Relaxed structures: La3TiPd12

One point defect at a time was put into La3TiPd12: Pd vacancy (site 1 of 5); Pd vacancy (site 3 of 5). The perfect cell has 32 atoms. Its lattice was held, and the atoms relaxed.

A neutral Pd vacancy (site 1 of 5) in La3TiPd12 (P4/mmm), 32-atom cell, relaxed in r2SCAN:
{"group": "I4/mmm", "cell": {"a": 5.845, "c": 32.907}, "sites": [["La", "4c", 0, 0.5, 0], ["La", "8g", 0, 0.5, 0.1293], ["Pd", "2b", 0, 0, 0.5], ["Pd", "4e", 0, 0, 0.1294], ["Pd", "4e", 0, 0, 0.25], ["Pd", "4e", 0, 0, 0.369], ["Pd", "16m", 0.2494, 0.2494, 0.4352], ["Pd", "16m", 0.2498, 0.2498, 0.196], ["Ti", "4d", 0, 0.5, 0.25]]}

A neutral Pd vacancy (site 1 of 5) in La3TiPd12 (P4/mmm), 32-atom cell, relaxed in PBEsol:
{"group": "I4/mmm", "cell": {"a": 5.781, "c": 32.565}, "sites": [["La", "4c", 0, 0.5, 0], ["La", "8g", 0, 0.5, 0.129], ["Pd", "2b", 0, 0, 0.5], ["Pd", "4e", 0, 0, 0.1292], ["Pd", "4e", 0, 0, 0.25], ["Pd", "4e", 0, 0, 0.3694], ["Pd", "16m", 0.2494, 0.2494, 0.4353], ["Pd", "16m", 0.2498, 0.2498, 0.1954], ["Ti", "4d", 0, 0.5, 0.25]]}

A neutral Pd vacancy (site 3 of 5) in La3TiPd12 (P4/mmm), 32-atom cell, relaxed in r2SCAN:
{"group": "I4mm", "cell": {"a": 5.845, "c": 32.907}, "sites": [["La", "4b", 0, 0.5, 0.1292], ["La", "4b", 0, 0.5, 0.3709], ["La", "4b", 0, 0.5, 0.4997], ["Pd", "2a", 0, 0, 0.0012], ["Pd", "2a", 0, 0, 0.2492], ["Pd", "2a", 0, 0, 0.3696], ["Pd", "2a", 0, 0, 0.4995], ["Pd", "2a", 0, 0, 0.6304], ["Pd", "2a", 0, 0, 0.7505], ["Pd", "2a", 0, 0, 0.8694], ["Pd", "8c", 0.2484, 0.2484, 0.6959], ["Pd", "8c", 0.2491, 0.2491, 0.3039], ["Pd", "8c", 0.2492, 0.2492, 0.5652], ["Pd", "8c", 0.2498, 0.2498, 0.935], ["Ti", "4b", 0, 0.5, 0.2502]]}

A neutral Pd vacancy (site 3 of 5) in La3TiPd12 (P4/mmm), 32-atom cell, relaxed in PBEsol:
{"group": "I4mm", "cell": {"a": 5.781, "c": 32.565}, "sites": [["La", "4b", 0, 0.5, 0.1288], ["La", "4b", 0, 0.5, 0.3712], ["La", "4b", 0, 0.5, 0.4997], ["Pd", "2a", 0, 0, 0.001], ["Pd", "2a", 0, 0, 0.2493], ["Pd", "2a", 0, 0, 0.3698], ["Pd", "2a", 0, 0, 0.4996], ["Pd", "2a", 0, 0, 0.6301], ["Pd", "2a", 0, 0, 0.7504], ["Pd", "2a", 0, 0, 0.8697], ["Pd", "8c", 0.2487, 0.2487, 0.6953], ["Pd", "8c", 0.2492, 0.2492, 0.565], ["Pd", "8c", 0.2493, 0.2493, 0.3045], ["Pd", "8c", 0.2499, 0.2499, 0.9351], ["Ti", "4b", 0, 0.5, 0.2502]]}
